Relaxed structures: Cs2TiCl4Br2

Films of Cs2TiCl4Br2 with (110) faces were cut to different thicknesses. Each has the bulk's composition, and bare surfaces. Indices refer to the conventional cell of the ordered crystal (Imm2). On the cubic axes of the simpler crystal in which Cl and Br aren't told apart, (110) is of the type {111}. The in-plane lattice was held at the bulk's, and all atoms relaxed.

Cs2TiCl4Br2 (Imm2), relaxed in PBEsol (VASP):
{"group": "Imm2", "cell": {"a": 7.314, "b": 10.416, "c": 7.279}, "sites": [["Br", "4c", 0.2412, 0, 0.7596], ["Cl", "4c", 0.2279, 0, 0.231], ["Cl", "4d", 0, 0.2242, 0.0027], ["Cs", "4d", 0, 0.2506, 0.5027], ["Ti", "2a", 0, 0, 0.0078]]}

The (110) surface of Cs2TiCl4Br2 (Imm2), 6.0 Å film, relaxed in PBEsol (VASP):
9
Lattice="7.2793 0 0 -3.6396 6.3636 0 0 0 16.0006" pbc="T T F"
Br 5.37 3.144 6.506
Cl 1.946 3.106 6.641
Cs 0.005 0.021 6.665
Cl 3.628 0.225 6.69
Ti 3.581 2.161 8
Cl 3.628 4.096 9.311
Cs 0.005 4.3 9.336
Cl 1.946 1.215 9.359
Br 5.37 1.177 9.494

The (110) surface of Cs2TiCl4Br2 (Imm2), 12.0 Å film, relaxed in PBEsol (VASP):
18
Lattice="7.2793 0 0 -3.6396 6.3636 0 0 0 21.9867" pbc="T T F"
Br 5.365 3.148 6.485
Cl 1.93 3.113 6.642
Cs 0.012 0.011 6.663
Cl 3.608 0.215 6.672
Ti 3.581 2.156 7.949
Cl 3.639 4.07 9.312
Cl 1.97 1.214 9.366
Br 5.39 1.163 9.435
Cs -0.018 4.294 9.504
Cs 3.622 2.188 12.482
Cl -1.67 5.267 12.621
Br 1.75 5.319 12.552
Cl 0 2.411 12.675
Ti -0.059 4.325 14.038
Cs 0.012 0.107 15.324
Cl -1.71 3.369 15.345
Cl -0.031 6.266 15.314
Br 1.726 3.333 15.502

The (110) surface of Cs2TiCl4Br2 (Imm2), 18.0 Å film, relaxed in PBEsol (VASP):
27
Lattice="7.2793 0 0 -3.6396 6.3636 0 0 0 27.9728" pbc="T T F"
Br 5.367 3.155 6.473
Cs 0.014 0.017 6.649
Cl 1.931 3.119 6.628
Cl 3.61 0.221 6.658
Ti 3.582 2.162 7.935
Cl 3.639 4.075 9.3
Cl 1.97 1.219 9.352
Br 5.39 1.168 9.421
Cs -0.019 4.3 9.491
Cs 3.619 2.187 12.473
Br 1.748 5.335 12.541
Cl -0.021 2.41 12.645
Cl -1.683 5.279 12.622
Ti -0.059 4.321 13.986
Cl -0.021 6.232 15.328
Br 1.748 3.307 15.432
Cl -1.683 3.363 15.35
Cs -0.021 0.091 15.499
Cs -0.019 4.342 18.481
Br 1.75 1.111 18.552
Cl 5.61 1.059 18.621
Cl 3.639 4.567 18.672
Ti -0.057 0.117 20.037
Cl -0.03 2.057 21.314
Cs 3.654 2.262 21.323
Cl 1.931 5.523 21.344
Br -1.913 5.487 21.5
